Relaxed structures from a DFT study of interstitial Fe in Si3N4 (P63/m)

They can include metastable forms and reference structures, such as a clean host or a free molecule. Learned potentials proposed many of the starting structures, and made any amorphous part.

A periodic cell (FeN48Si36, charge +1, atomic moments summing to 2.9 μB), relaxed in r2SCAN:
85
Lattice="3.8028 -6.5866 5.8122 -7.6055 0 5.8122 -3.8028 -6.5866 -5.8122" pbc="T T T"
N -2.775 -8.774 -2.183
N -6.208 -6.386 -2.184
N -2.423 -4.604 -2.182
N -1.024 -10.983 -0.715
Si -3.59 -9.262 -0.73
N -5.177 -8.562 -0.73
N -9.002 -6.798 -0.715
N -1.41 -6.792 -0.728
Si -6.224 -5.437 -0.731
Si -1.594 -5.067 -0.729
N -4.824 -4.413 -0.73
N -1.386 -1.985 -0.717
Si -0.208 -10.495 0.734
N -7.606 -8.787 0.73
N -2.782 -8.764 0.722
N 0.003 -8.782 0.73
Si -6.011 -8.11 0.722
Si -8.984 -7.748 0.735
Si -1.382 -7.74 0.724
N -6.196 -6.386 0.721
N -2.429 -4.615 0.723
Si -4.016 -3.916 0.723
N -3.806 -2.196 0.731
Si -2.217 -1.522 0.733
Si -2.413 -12.021 2.181
Si -5.383 -11.637 2.159
N -3.797 -10.979 2.178
N -1.018 -10.998 2.18
Si -3.59 -9.259 2.172
N -5.182 -8.573 2.175
N -9.016 -6.794 2.181
N -1.398 -6.791 2.177
Si -6.221 -5.439 2.171
Si 1.36 -5.434 2.158
Si -9.201 -5.074 2.182
Si -1.597 -5.069 2.172
N -7.606 -4.398 2.178
N -4.83 -4.403 2.176
N -0.003 -4.39 2.178
Si -7.384 -2.696 2.158
Si 0.207 -2.671 2.182
N -1.376 -1.973 2.179
N -6.266 -11.272 3.63
Si -7.827 -10.481 3.647
Si -0.213 -10.505 3.633
N -7.605 -8.779 3.627
N -2.785 -8.766 3.624
N -0.005 -8.785 3.627
Si -6.01 -8.103 3.622
Si 1.58 -8.127 3.646
Si -8.99 -7.739 3.634
Si -1.389 -7.743 3.624
N -6.195 -6.383 3.624
N 1.487 -6.38 3.631
N -2.427 -4.618 3.625
Si -4.01 -3.92 3.623
N -3.8 -2.201 3.627
N -6.627 -2.114 3.631
Si -2.206 -1.522 3.632
Si -5.163 -1.157 3.646
Si -5.387 -11.663 5.099
N -3.805 -10.982 5.074
Si -3.595 -9.269 5.071
N -5.181 -8.566 5.076
N -1.405 -6.794 5.077
Si -6.227 -5.43 5.07
Si 1.385 -5.422 5.099
Si -1.586 -5.068 5.072
N -7.605 -4.391 5.074
N -4.825 -4.407 5.077
N 0.003 -4.395 5.074
Si -7.406 -2.68 5.099
N -6.227 -11.198 6.541
N -2.779 -8.781 6.52
Si -6.021 -8.101 6.518
Si -1.385 -7.755 6.518
N -6.209 -6.38 6.52
N 1.405 -6.383 6.54
N -2.417 -4.606 6.521
Si -4.002 -3.91 6.519
N -6.584 -2.183 6.54
N -5.142 -8.492 7.987
N -1.487 -6.797 7.986
N -4.782 -4.477 7.986
Fe -3.803 -6.588 8.715

A periodic cell (FeN48Si36, charge +3, atomic moments summing to 1.1 μB), relaxed in r2SCAN:
85
Lattice="3.8028 -6.5866 5.8122 -7.6055 0 5.8122 -3.8028 -6.5866 -5.8122" pbc="T T T"
N -2.758 -8.788 -2.185
N -6.233 -6.395 -2.185
N -2.418 -4.579 -2.183
N -1.011 -10.977 -0.703
Si -3.581 -9.262 -0.732
N -5.176 -8.575 -0.728
N -8.996 -6.812 -0.702
N -1.398 -6.782 -0.726
Si -6.231 -5.443 -0.732
Si -1.594 -5.057 -0.731
N -4.835 -4.411 -0.728
N -1.4 -1.977 -0.704
Si -0.2 -10.486 0.749
N -7.609 -8.81 0.748
N -2.771 -8.767 0.72
N 0.021 -8.774 0.746
Si -6.011 -8.12 0.724
Si -1.375 -7.734 0.724
N -6.207 -6.395 0.719
N -2.43 -4.602 0.721
Si -4.024 -3.915 0.725
N -3.822 -2.185 0.745
Si -2.23 -1.52 0.749
Si -8.978 -7.76 0.751
Si -5.368 -11.614 2.138
Si 1.331 -5.434 2.138
Si -7.372 -2.719 2.137
Si -2.404 -12.023 2.188
N -3.794 -10.984 2.182
N -1.016 -10.998 2.185
Si -3.584 -9.256 2.165
N -5.188 -8.598 2.176
N -9.012 -6.796 2.186
N -1.372 -6.782 2.178
Si -6.223 -5.446 2.164
Si -9.208 -5.083 2.189
Si -1.6 -5.062 2.165
N -7.613 -4.397 2.181
N -4.847 -4.389 2.178
N 0.002 -4.382 2.183
Si 0.204 -2.658 2.188
N -1.379 -1.973 2.185
N -6.339 -11.4 3.618
Si -0.219 -10.508 3.64
N -7.598 -8.78 3.623
N -2.787 -8.766 3.619
N -0.009 -8.78 3.622
Si -6.003 -8.094 3.616
Si -8.988 -7.731 3.641
Si -1.399 -7.741 3.617
N -6.199 -6.381 3.618
N 1.624 -6.381 3.619
N -2.423 -4.618 3.62
Si -4.007 -3.933 3.617
N -3.804 -2.209 3.622
N -6.701 -1.98 3.617
Si -2.203 -1.528 3.639
Si -7.839 -10.458 3.668
Si 1.565 -8.15 3.667
Si -5.133 -1.157 3.667
Si -5.389 -11.691 5.121
N -3.824 -10.99 5.058
Si -3.603 -9.278 5.055
N -5.184 -8.57 5.071
N -1.396 -6.795 5.072
Si -6.233 -5.418 5.054
Si 1.408 -5.411 5.121
Si -1.573 -5.071 5.056
N -7.601 -4.367 5.057
N -4.827 -4.404 5.072
N 0.019 -4.406 5.059
Si -7.428 -2.662 5.12
N -6.224 -11.194 6.546
N -2.792 -8.787 6.508
Si -6.019 -8.073 6.495
Si -1.408 -7.766 6.497
N -6.215 -6.365 6.507
N 1.396 -6.383 6.545
N -2.403 -4.614 6.508
Si -3.98 -3.929 6.497
N -6.581 -2.186 6.546
N -5.07 -8.364 7.999
N -1.623 -6.796 7.998
N -4.707 -4.611 8
Fe -3.803 -6.589 8.714

A periodic cell (FeN48Si36, charge +3, atomic moments summing to 4.6 μB), relaxed in r2SCAN:
85
Lattice="3.8028 -6.5866 5.8122 -7.6055 0 5.8122 -3.8028 -6.5866 -5.8122" pbc="T T T"
N -2.762 -8.784 -2.184
N -6.223 -6.392 -2.185
N -2.418 -4.587 -2.183
N -1.012 -10.988 -0.718
Si -3.584 -9.258 -0.732
N -5.175 -8.574 -0.728
N -9.011 -6.805 -0.721
N -1.402 -6.785 -0.726
Si -6.225 -5.444 -0.731
Si -1.597 -5.062 -0.73
N -4.833 -4.411 -0.727
N -1.389 -1.972 -0.72
Si -0.201 -10.499 0.74
N -7.61 -8.797 0.736
N -2.772 -8.767 0.72
N 0.012 -8.78 0.744
Si -6.009 -8.115 0.722
Si -8.989 -7.75 0.739
Si -1.381 -7.733 0.724
N -6.203 -6.393 0.719
N -2.431 -4.604 0.721
Si -4.022 -3.919 0.725
N -3.812 -2.189 0.74
Si -2.216 -1.517 0.74
Si -5.353 -11.612 2.148
Si 1.323 -5.423 2.149
Si -7.374 -2.735 2.148
Si -2.396 -12.028 2.183
N -3.778 -10.974 2.181
N -1.011 -11.004 2.18
Si -3.583 -9.244 2.168
N -5.187 -8.591 2.176
N -9.022 -6.796 2.179
N -1.383 -6.785 2.177
Si -6.217 -5.451 2.169
Si -9.211 -5.084 2.183
Si -1.612 -5.069 2.169
N -7.611 -4.413 2.18
N -4.844 -4.393 2.177
N -0.016 -4.377 2.183
Si 0.206 -2.652 2.183
N -1.375 -1.966 2.179
N -6.306 -11.325 3.613
Si -0.22 -10.52 3.636
N -7.6 -8.764 3.625
N -2.791 -8.76 3.625
N -0.024 -8.79 3.623
Si -6 -8.093 3.622
Si -8.994 -7.726 3.636
Si -1.407 -7.736 3.621
N -6.189 -6.381 3.626
N 1.54 -6.388 3.615
N -2.428 -4.625 3.626
Si -4.009 -3.939 3.622
N -3.787 -2.214 3.622
N -6.655 -2.051 3.615
Si -2.191 -1.522 3.636
Si -7.837 -10.442 3.656
Si 1.55 -8.151 3.656
Si -5.125 -1.167 3.655
Si -5.394 -11.673 5.103
N -3.815 -10.984 5.061
Si -3.601 -9.265 5.065
N -5.188 -8.574 5.077
N -1.395 -6.795 5.078
Si -6.223 -5.427 5.066
Si 1.395 -5.423 5.102
Si -1.586 -5.073 5.065
N -7.601 -4.38 5.069
N -4.827 -4.402 5.078
N 0.009 -4.401 5.065
Si -7.411 -2.67 5.105
N -6.22 -11.19 6.54
N -2.79 -8.776 6.523
Si -6.014 -8.09 6.513
Si -1.395 -7.754 6.514
N -6.2 -6.372 6.526
N 1.395 -6.382 6.538
N -2.413 -4.618 6.525
Si -3.997 -3.921 6.512
N -6.581 -2.188 6.539
N -5.102 -8.439 8.004
N -1.541 -6.789 8.002
N -4.754 -4.54 8.002
Fe -3.803 -6.588 8.716

A periodic cell (FeN48Si36, charge +2, net moment 4 μB), relaxed in HSE06:
85
Lattice="3.8028 -6.5866 5.8122 -7.6055 0 5.8122 -3.8028 -6.5866 -5.8122" pbc="T T T"
N -2.763 -8.784 -2.181
N -6.218 -6.391 -2.182
N -2.422 -4.593 -2.182
N -1.008 -10.996 -0.719
Si -3.585 -9.271 -0.729
N -5.171 -8.571 -0.727
N -9.018 -6.802 -0.718
N -1.408 -6.785 -0.728
Si -6.23 -5.439 -0.729
Si -1.593 -5.061 -0.728
N -4.833 -4.41 -0.727
N -1.381 -1.972 -0.717
Si -0.205 -10.494 0.741
N -7.609 -8.796 0.736
N -2.772 -8.767 0.719
N 0.012 -8.781 0.734
Si -6.012 -8.117 0.721
Si -8.984 -7.752 0.739
Si -1.376 -7.738 0.721
N -6.198 -6.392 0.721
N -2.435 -4.607 0.719
Si -4.021 -3.906 0.722
N -3.813 -2.183 0.737
Si -2.218 -1.522 0.741
Si -2.403 -12.023 2.185
Si -5.366 -11.61 2.152
N -3.789 -10.982 2.181
N -1.011 -11.003 2.184
Si -3.585 -9.259 2.165
N -5.184 -8.585 2.175
N -9.028 -6.799 2.182
N -1.388 -6.787 2.175
Si -6.221 -5.445 2.168
Si 1.332 -5.428 2.152
Si -9.207 -5.084 2.186
Si -1.603 -5.065 2.166
N -7.611 -4.407 2.181
N -4.843 -4.393 2.173
N -0.008 -4.384 2.181
Si -7.374 -2.729 2.154
Si 0.205 -2.664 2.186
N -1.373 -1.965 2.184
N -6.303 -11.316 3.622
Si -0.218 -10.505 3.639
N -7.6 -8.771 3.624
N -2.792 -8.761 3.621
N -0.014 -8.781 3.624
Si -6.004 -8.093 3.619
Si -8.99 -7.732 3.637
Si -1.4 -7.741 3.62
N -6.183 -6.378 3.623
N 1.548 -6.391 3.619
N -2.43 -4.626 3.621
Si -4.007 -3.927 3.619
N -3.795 -2.206 3.624
N -6.649 -2.062 3.622
Si -2.199 -1.526 3.639
Si -7.838 -10.448 3.651
Si 1.564 -8.154 3.653
Si -5.135 -1.163 3.652
Si -5.392 -11.666 5.106
N -3.815 -10.983 5.07
Si -3.598 -9.27 5.064
N -5.184 -8.57 5.071
N -1.402 -6.793 5.075
Si -6.227 -5.426 5.066
Si 1.393 -5.427 5.102
Si -1.585 -5.068 5.064
N -7.602 -4.382 5.069
N -4.827 -4.403 5.072
N 0.01 -4.408 5.068
Si -7.406 -2.676 5.106
N -6.224 -11.194 6.545
N -2.794 -8.768 6.524
Si -6.016 -8.099 6.511
Si -1.393 -7.75 6.515
N -6.193 -6.376 6.523
N 1.402 -6.384 6.542
N -2.421 -4.619 6.522
Si -4.002 -3.915 6.511
N -6.581 -2.188 6.544
N -5.106 -8.448 7.995
N -1.548 -6.786 7.998
N -4.759 -4.528 7.995
Fe -3.803 -6.589 8.715

A periodic cell (FeN48Si36, charge +1, net moment 3 μB), relaxed in HSE06:
85
Lattice="3.8028 -6.5866 5.8122 -7.6055 0 5.8122 -3.8028 -6.5866 -5.8122" pbc="T T T"
N -2.775 -8.774 -2.183
N -6.208 -6.386 -2.184
N -2.423 -4.604 -2.182
N -1.024 -10.983 -0.715
Si -3.59 -9.262 -0.73
N -5.177 -8.562 -0.73
N -9.002 -6.798 -0.715
N -1.41 -6.792 -0.728
Si -6.224 -5.437 -0.731
Si -1.594 -5.067 -0.729
N -4.824 -4.413 -0.73
N -1.386 -1.985 -0.717
Si -0.208 -10.495 0.734
N -7.606 -8.787 0.73
N -2.782 -8.764 0.722
N 0.003 -8.782 0.73
Si -6.011 -8.11 0.722
Si -8.984 -7.748 0.735
Si -1.382 -7.74 0.724
N -6.196 -6.386 0.721
N -2.429 -4.615 0.723
Si -4.016 -3.916 0.723
N -3.806 -2.196 0.731
Si -2.217 -1.522 0.733
Si -2.413 -12.021 2.181
Si -5.383 -11.637 2.159
N -3.797 -10.979 2.178
N -1.018 -10.998 2.18
Si -3.59 -9.259 2.172
N -5.182 -8.573 2.175
N -9.016 -6.794 2.181
N -1.398 -6.791 2.177
Si -6.221 -5.439 2.171
Si 1.36 -5.434 2.158
Si -9.201 -5.074 2.182
Si -1.597 -5.069 2.172
N -7.606 -4.398 2.178
N -4.83 -4.403 2.176
N -0.003 -4.39 2.178
Si -7.384 -2.696 2.158
Si 0.207 -2.671 2.182
N -1.376 -1.973 2.179
N -6.266 -11.272 3.63
Si -7.827 -10.481 3.647
Si -0.213 -10.505 3.633
N -7.605 -8.779 3.627
N -2.785 -8.766 3.624
N -0.005 -8.785 3.627
Si -6.01 -8.103 3.622
Si 1.58 -8.127 3.646
Si -8.99 -7.739 3.634
Si -1.389 -7.743 3.624
N -6.195 -6.383 3.624
N 1.487 -6.38 3.631
N -2.427 -4.618 3.625
Si -4.01 -3.92 3.623
N -3.8 -2.201 3.627
N -6.627 -2.114 3.631
Si -2.206 -1.522 3.632
Si -5.163 -1.157 3.646
Si -5.387 -11.663 5.099
N -3.805 -10.982 5.074
Si -3.595 -9.269 5.071
N -5.181 -8.566 5.076
N -1.405 -6.794 5.077
Si -6.227 -5.43 5.07
Si 1.385 -5.422 5.099
Si -1.586 -5.068 5.072
N -7.605 -4.391 5.074
N -4.825 -4.407 5.077
N 0.003 -4.395 5.074
Si -7.406 -2.68 5.099
N -6.227 -11.198 6.541
N -2.779 -8.781 6.52
Si -6.021 -8.101 6.518
Si -1.385 -7.755 6.518
N -6.209 -6.38 6.52
N 1.405 -6.383 6.54
N -2.417 -4.606 6.521
Si -4.002 -3.91 6.519
N -6.584 -2.183 6.54
N -5.142 -8.492 7.987
N -1.487 -6.797 7.986
N -4.782 -4.477 7.986
Fe -3.803 -6.588 8.715

A periodic cell (FeN48Si36, net moment 2 μB), relaxed in HSE06:
85
Lattice="3.8028 -6.5866 5.8122 -7.6055 0 5.8122 -3.8028 -6.5866 -5.8122" pbc="T T T"
N -2.781 -8.766 -2.183
N -6.199 -6.385 -2.182
N -2.428 -4.613 -2.182
N -1.038 -10.963 -0.705
Si -3.588 -9.265 -0.729
N -5.173 -8.557 -0.731
N -8.975 -6.795 -0.705
N -1.414 -6.792 -0.73
Si -6.228 -5.437 -0.728
Si -1.592 -5.064 -0.729
N -4.821 -4.417 -0.731
N -1.396 -2.007 -0.705
Si -0.211 -10.49 0.737
N -7.605 -8.794 0.728
N -2.783 -8.761 0.724
N 0.008 -8.779 0.729
Si -6.013 -8.115 0.722
Si -8.978 -7.749 0.737
Si -1.377 -7.742 0.722
N -6.193 -6.387 0.723
N -2.431 -4.619 0.723
Si -4.018 -3.912 0.722
N -3.811 -2.193 0.729
Si -2.22 -1.527 0.737
Si -2.423 -12.017 2.183
Si -5.413 -11.652 2.16
N -3.812 -10.987 2.175
N -1.021 -10.996 2.186
Si -3.592 -9.27 2.171
N -5.177 -8.563 2.175
N -9.01 -6.795 2.186
N -1.407 -6.791 2.175
Si 1.389 -5.452 2.158
Si -6.23 -5.431 2.17
Si -9.195 -5.07 2.183
Si -1.586 -5.065 2.17
N -7.608 -4.382 2.175
N -4.825 -4.412 2.175
N 0.012 -4.398 2.174
Si -7.383 -2.664 2.16
Si 0.208 -2.68 2.182
N -1.378 -1.977 2.186
N -6.242 -11.236 3.639
Si -7.826 -10.516 3.647
Si -0.21 -10.493 3.634
N -7.605 -8.796 3.63
N -2.781 -8.769 3.62
N 0.01 -8.776 3.63
Si -6.017 -8.109 3.622
Si 1.61 -8.109 3.647
Si -8.982 -7.747 3.635
Si -1.38 -7.745 3.622
N -6.202 -6.384 3.619
N 1.445 -6.377 3.638
N -2.425 -4.613 3.619
Si -4.012 -3.912 3.622
N -6.609 -2.15 3.638
N -3.814 -2.193 3.63
Si -2.217 -1.525 3.635
Si -5.192 -1.142 3.647
Si -5.396 -11.667 5.098
N -3.809 -10.986 5.078
Si -3.591 -9.275 5.068
N -5.174 -8.559 5.072
N -1.412 -6.791 5.072
Si -6.234 -5.429 5.067
Si 1.393 -5.429 5.098
Si -1.582 -5.062 5.067
N -7.607 -4.385 5.076
N -4.822 -4.417 5.072
N 0.009 -4.396 5.077
Si -7.404 -2.67 5.097
N -6.233 -11.204 6.546
N -2.763 -8.804 6.511
Si -6.011 -8.095 6.519
Si -1.394 -7.748 6.52
N -6.243 -6.382 6.508
N 1.411 -6.386 6.546
N -2.402 -4.578 6.509
Si -4.002 -3.923 6.519
N -6.585 -2.176 6.545
N -5.159 -8.516 7.981
N -1.457 -6.8 7.981
N -4.792 -4.451 7.98
Fe -3.808 -6.579 8.694

A periodic cell (FeN48Si36, charge -1, net moment 3 μB), relaxed in HSE06:
85
Lattice="3.8028 -6.5866 5.8122 -7.6055 0 5.8122 -3.8028 -6.5866 -5.8122" pbc="T T T"
N -2.796 -8.749 -2.183
N -6.178 -6.381 -2.184
N -2.435 -4.635 -2.184
N -1.06 -10.954 -0.72
Si -3.593 -9.257 -0.729
N -5.177 -8.552 -0.734
N -8.952 -6.781 -0.719
N -1.415 -6.797 -0.733
Si -6.218 -5.436 -0.73
Si -1.596 -5.072 -0.729
N -4.815 -4.417 -0.734
N -1.395 -2.031 -0.72
Si -0.224 -10.498 0.723
N -7.601 -8.773 0.717
N -2.792 -8.752 0.724
N -0.011 -8.785 0.718
Si -6.008 -8.107 0.721
Si -8.978 -7.733 0.724
Si -1.386 -7.739 0.721
N -6.182 -6.383 0.723
N -2.434 -4.63 0.724
Si -4.015 -3.92 0.721
N -3.797 -2.207 0.719
Si -2.207 -1.535 0.723
Si -2.423 -12.026 2.17
Si -5.399 -11.648 2.174
N -3.795 -10.978 2.167
N -1.019 -11 2.18
Si -3.588 -9.263 2.178
N -5.168 -8.545 2.174
N -9.015 -6.794 2.181
N -1.427 -6.793 2.175
Si -6.226 -5.438 2.177
Si 1.377 -5.441 2.174
Si -9.202 -5.066 2.171
Si -1.593 -5.065 2.178
N -7.608 -4.403 2.167
N -4.814 -4.429 2.174
N -0.005 -4.387 2.167
Si -7.387 -2.68 2.173
Si 0.217 -2.675 2.171
N -1.374 -1.973 2.18
N -6.147 -11.066 3.639
Si -7.82 -10.534 3.632
Si -0.207 -10.491 3.628
N -7.606 -8.796 3.635
N -2.775 -8.759 3.627
N 0.01 -8.779 3.634
Si -6.015 -8.126 3.632
Si 1.621 -8.095 3.632
Si -8.981 -7.752 3.629
Si -1.365 -7.735 3.633
N -6.197 -6.394 3.627
N 1.242 -6.381 3.638
N -2.436 -4.613 3.627
Si -4.027 -3.905 3.632
N -6.512 -2.312 3.637
N -3.812 -2.193 3.634
Si -2.22 -1.523 3.628
Si -5.206 -1.137 3.634
Si -5.381 -11.644 5.083
N -3.788 -10.975 5.09
Si -3.577 -9.262 5.081
N -5.161 -8.545 5.09
N -1.431 -6.787 5.091
Si -6.231 -5.447 5.081
Si 1.365 -5.429 5.082
Si -1.6 -5.056 5.082
N -7.608 -4.407 5.089
N -4.818 -4.434 5.09
N -0.011 -4.383 5.09
Si -7.393 -2.692 5.083
N -6.246 -11.218 6.526
N -2.754 -8.796 6.533
Si -6.024 -8.121 6.535
Si -1.365 -7.746 6.535
N -6.239 -6.394 6.532
N 1.427 -6.391 6.526
N -2.417 -4.575 6.533
Si -4.021 -3.898 6.535
N -6.591 -2.156 6.526
N -5.237 -8.681 7.974
N -1.273 -6.785 7.975
N -4.9 -4.295 7.973
Fe -3.795 -6.596 8.714

A periodic cell (FeN48Si36, charge -2), relaxed in HSE06:
85
Lattice="3.8028 -6.5866 5.8122 -7.6055 0 5.8122 -3.8028 -6.5866 -5.8122" pbc="T T T"
N -2.81 -8.779 -2.168
N -6.189 -6.368 -2.192
N -2.448 -4.559 -2.183
Si -6.205 -5.4 -0.751
Si -1.574 -5.064 -0.76
N -4.833 -4.35 -0.756
N -1.031 -11.108 -0.693
Si -3.626 -9.256 -0.722
N -5.213 -8.573 -0.729
N -8.995 -6.796 -0.709
N -1.46 -6.806 -0.725
N -1.381 -1.928 -0.729
N -6.067 -6.356 0.649
Si -0.216 -10.514 0.72
N -2.827 -8.755 0.735
N -0.042 -8.791 0.739
Si -1.413 -7.743 0.728
N -2.443 -4.603 0.704
Si -4.012 -3.869 0.697
N -3.809 -2.158 0.682
Si -2.222 -1.506 0.724
N -7.613 -8.745 0.761
Si -6.021 -8.077 0.754
Si -8.992 -7.725 0.754
N -7.59 -4.355 2.111
N -4.841 -4.269 2.129
Si -2.44 -12.003 2.181
Si -5.399 -11.661 2.178
N -3.818 -10.969 2.186
N -1.035 -10.991 2.173
Si -3.665 -9.237 2.19
N -5.252 -8.606 2.187
N -9.05 -6.794 2.216
N -1.447 -6.779 2.175
Si -6.116 -5.476 2.165
Si 1.348 -5.444 2.181
Si -9.173 -5.052 2.21
Si -1.628 -5.052 2.165
N -0.028 -4.389 2.193
Si -7.415 -2.655 2.167
Si 0.195 -2.672 2.188
N -1.394 -1.965 2.179
N -6.24 -11.329 3.643
Si -7.83 -10.676 3.649
Si -0.226 -10.461 3.613
N -2.827 -8.742 3.631
N -0.034 -8.749 3.616
Si 1.568 -8.097 3.626
Si -6.192 -7.992 3.627
Si -1.426 -7.725 3.627
N 1.357 -6.378 3.645
Fe -7.45 -6.238 3.576
N -2.464 -4.609 3.628
Si -4.057 -3.898 3.634
N -3.813 -2.175 3.627
N -6.615 -2.133 3.631
Si -2.228 -1.51 3.637
Si -5.193 -1.144 3.636
N -7.654 -9.03 3.661
Si -8.903 -7.874 3.652
N -5.476 -6.291 3.651
Si -5.383 -11.659 5.107
N -3.802 -10.968 5.066
Si -3.666 -9.233 5.079
N -5.266 -8.616 5.08
N -1.435 -6.772 5.075
Si -6.138 -5.466 5.083
Si 1.329 -5.45 5.104
Si -1.632 -5.049 5.085
N -7.604 -4.355 5.147
N -0.033 -4.389 5.101
N -4.852 -4.266 5.137
Si -7.402 -2.659 5.095
N -6.24 -11.217 6.549
N -2.828 -8.706 6.519
Si -6.048 -8.109 6.516
Si -1.403 -7.73 6.523
N -2.454 -4.619 6.55
N -6.173 -6.388 6.576
N 1.362 -6.38 6.56
Si -4.026 -3.87 6.573
N -6.609 -2.134 6.558
N -5.207 -8.544 7.994
N -1.402 -6.796 7.98
N -4.835 -4.478 7.99

A periodic cell (FeN48Si36, charge -3, net moment 1 μB), relaxed in HSE06:
85
Lattice="3.8028 -6.5866 5.8122 -7.6055 0 5.8122 -3.8028 -6.5866 -5.8122" pbc="T T T"
N -2.776 -8.795 -2.19
N -6.151 -6.383 -2.169
N -2.421 -4.652 -2.165
N -1.023 -10.968 -0.672
Si -3.58 -9.279 -0.73
N -5.12 -8.523 -0.728
N -1.417 -6.85 -0.749
N -9.159 -6.692 -0.727
Si -6.179 -5.451 -0.729
Si -1.596 -5.129 -0.72
N -4.78 -4.426 -0.725
N -1.363 -2.01 -0.717
Si -9.006 -7.725 0.638
N -2.762 -8.796 0.733
N 0.027 -8.795 0.728
N -7.613 -8.748 0.678
Si -6.001 -8.124 0.7
Si -1.364 -7.782 0.716
N -6.188 -6.4 0.713
N -2.428 -4.684 0.729
Si -3.995 -3.936 0.737
N -3.756 -2.236 0.702
Si -2.184 -1.531 0.739
Si -0.207 -10.504 0.756
Si 1.348 -5.415 2.117
Si -2.495 -12.034 2.194
N -3.858 -11 2.164
N -1.036 -11.008 2.198
Si -3.6 -9.315 2.179
N -5.146 -8.53 2.152
N -9.033 -6.828 2.156
N -1.373 -6.841 2.171
Si -6.206 -5.479 2.177
Si -9.186 -5.105 2.203
Si -1.603 -5.123 2.19
N -4.807 -4.469 2.16
N -7.596 -4.436 2.198
N -0.04 -4.403 2.17
Si -7.363 -2.72 2.198
Si 0.221 -2.689 2.167
N -1.322 -1.939 2.169
Si -7.702 -10.686 3.63
Si -0.197 -10.514 3.631
N -7.61 -8.864 3.611
N -2.761 -8.781 3.633
N 0.042 -8.795 3.621
Si -6.01 -8.227 3.63
Si 1.64 -8.096 3.646
Si -8.959 -7.812 3.598
Si -1.354 -7.765 3.648
N -6.22 -6.456 3.611
N 1.434 -6.362 3.623
N -2.441 -4.769 3.626
Si -3.983 -3.894 3.609
N -3.686 -2.302 3.627
Si -2.247 -1.554 3.629
N -6.552 -2.33 3.657
N -5.93 -10.753 3.787
Si -6.222 -5.48 5.043
N -4.832 -4.468 5.029
Si -3.54 -9.243 5.116
N -5.101 -8.48 5.117
N -1.363 -6.831 5.111
Si 1.409 -5.421 5.104
Si -1.587 -5.098 5.087
N -7.619 -4.456 5.089
N 0.009 -4.41 5.071
Si -7.388 -2.751 5.08
Si -5.319 -11.549 5.154
N -3.705 -10.959 5.183
Si -4.041 -3.878 6.45
Si -5.997 -8.106 6.535
N -6.281 -6.405 6.502
N 1.43 -6.394 6.537
N -2.437 -4.545 6.473
N -6.578 -2.212 6.514
N -6.195 -11.132 6.61
N -2.73 -8.768 6.577
Si -1.302 -7.745 6.617
N -4.93 -4.319 7.861
N -5.138 -8.527 7.987
N -1.236 -6.784 7.999
Si -1.811 -5.104 8.058
Fe -4.06 -6.079 8.545
Si -2.392 -7.174 9.364

A periodic cell (FeN48Si36, charge -4), relaxed in HSE06:
85
Lattice="3.8028 -6.5866 5.8122 -7.6055 0 5.8122 -3.8028 -6.5866 -5.8122" pbc="T T T"
N -2.778 -8.79 -2.197
N -6.156 -6.39 -2.171
N -2.414 -4.661 -2.157
Si -3.57 -9.284 -0.734
N -5.106 -8.517 -0.734
N -1.413 -6.854 -0.747
N -9.153 -6.688 -0.723
Si -6.176 -5.462 -0.727
Si -1.586 -5.133 -0.718
N -4.775 -4.434 -0.719
N -1.37 -2.019 -0.722
N -1.052 -10.91 -0.605
Si -9.001 -7.729 0.631
N -7.613 -8.753 0.666
N -2.765 -8.79 0.732
N 0.036 -8.795 0.741
Si -6.001 -8.143 0.697
Si -1.359 -7.791 0.717
N -6.182 -6.414 0.712
N -2.428 -4.69 0.723
Si -3.995 -3.937 0.739
N -3.758 -2.236 0.705
Si -2.184 -1.532 0.734
Si -0.203 -10.501 0.792
N -5.14 -8.531 2.149
Si 1.354 -5.408 2.099
Si -2.511 -12.03 2.194
N -3.861 -11.003 2.156
N -1.031 -11.013 2.225
Si -3.602 -9.334 2.175
N -1.372 -6.85 2.17
N -9.028 -6.834 2.157
Si -6.197 -5.499 2.178
Si -9.18 -5.112 2.209
Si -1.603 -5.134 2.181
N -7.585 -4.452 2.209
N -4.803 -4.478 2.156
N -0.051 -4.41 2.164
Si -7.364 -2.735 2.194
Si 0.229 -2.699 2.159
N -1.316 -1.942 2.161
Si -0.19 -10.518 3.645
N -7.612 -8.859 3.616
N -2.758 -8.789 3.634
N 0.047 -8.798 3.627
Si -6 -8.262 3.634
Si 1.653 -8.094 3.633
Si -8.958 -7.816 3.596
N -6.217 -6.472 3.611
N 1.46 -6.364 3.609
N -2.438 -4.789 3.61
Si -3.973 -3.91 3.603
N -6.577 -2.297 3.648
N -3.666 -2.321 3.615
Si -2.236 -1.559 3.625
Si -7.683 -10.671 3.697
Si -1.354 -7.771 3.651
N -5.905 -10.694 3.838
Si -6.212 -5.491 5.041
N -4.829 -4.477 5.007
N 0.029 -4.416 5.042
Si -3.535 -9.252 5.118
N -5.083 -8.469 5.126
N -1.362 -6.832 5.11
Si 1.44 -5.417 5.096
Si -1.568 -5.092 5.069
N -7.611 -4.458 5.088
Si -7.39 -2.748 5.075
Si -5.313 -11.545 5.161
N -3.69 -10.966 5.204
N -2.397 -4.467 6.407
Si -4.037 -3.899 6.443
Si -5.988 -8.11 6.539
N -6.284 -6.417 6.498
N 1.432 -6.397 6.533
N -6.587 -2.201 6.504
N -6.193 -11.142 6.627
N -2.725 -8.785 6.578
Si -1.311 -7.742 6.626
N -5.001 -4.278 7.79
N -5.151 -8.581 7.98
N -1.28 -6.786 8.001
Si -1.966 -5.124 8.033
Fe -4.078 -5.917 8.601
Si -2.463 -7.12 9.377
